Computed properties of MgZnLa2Al2 (Immm)

MgZnLa2Al2 was derived from MgLaSn (I4/mmm) by replacing 50% of the Mg by Zn in an ordered pattern, then replacing Sn by Al.

How was it computed?
Structure relaxed by r2SCAN in a DFT program. Relaxed separately: the hybrid HSE06, PBEsol and the machine-learned potential PET-MAD-S 1.6.

Computing times, on virtual CPUs of a shared AMD EPYC server
Method | k-points | One run
r2SCAN | 8×8×8 | 59 s on 1 CPU
PBEsol | 8×8×8 | 58 s on 1 CPU
r2SCAN+SOC | 8×8×8 | 61 s on 2 CPUs
HSE06 | 7×7×7 | 43 s on 6 CPUs
PET-MAD-S 1.6 | n/a | under 1 s on 1 CPU
One run is the wall time to compute the 6-atom cell from scratch, at fixed geometry with those k-points, plus any analysis of its bands, orbitals and charges, which differs between methods.

HSE06 tends to make a metal's bands too wide and its moments too large, so a GGA is often nearer to measurement. The density of states is a broadened average over interpolated bands, and can be 20% or more from the value at the Fermi level itself.

Where are the atoms?
The crystal is orthorhombic (Immm). Its primitive cell in POSCAR format:
MgZnLa2Al2
1.0
-4.2184 0 0
0 -4.5331 0
2.1092 2.2665 7.8484
Zn Mg Al La
1 1 2 2
Direct
0 0.5 0
0.5 0 0
0.3928 0.3928 0.7856
0.6072 0.6072 0.2144
0.1706 0.1706 0.3411
0.8294 0.8294 0.6589

What is known of its stability?
At 0 K, HSE06 finds no imaginary vibration at the zone centre.

What does the calculation predict?
Property | r2SCAN | HSE06 | PBEsol | PET-MAD-S 1.6
Formation energy (eV/atom) | −0.316 | −0.343 | −0.266 | −0.351
Volume per atom (Å³) | 25.01 | 25.40 | 24.03 | 24.78
Bulk modulus (GPa) | 47 | 47 | n/a | 51
Density of states at E_F (states/eV per atom) | 0.88 | 0.74 | 0.96 | n/a
Shear modulus (GPa) | 23 | 33 | n/a | 28
Debye temperature from elasticity (K) | 254 | 298 | n/a | 278
Highest phonon at Γ (cm⁻¹) | n/a | 303 | 319 | 312

It has no band gap in r2SCAN, and the states at the Fermi level are mainly La d and Al p. It has none in HSE06 either.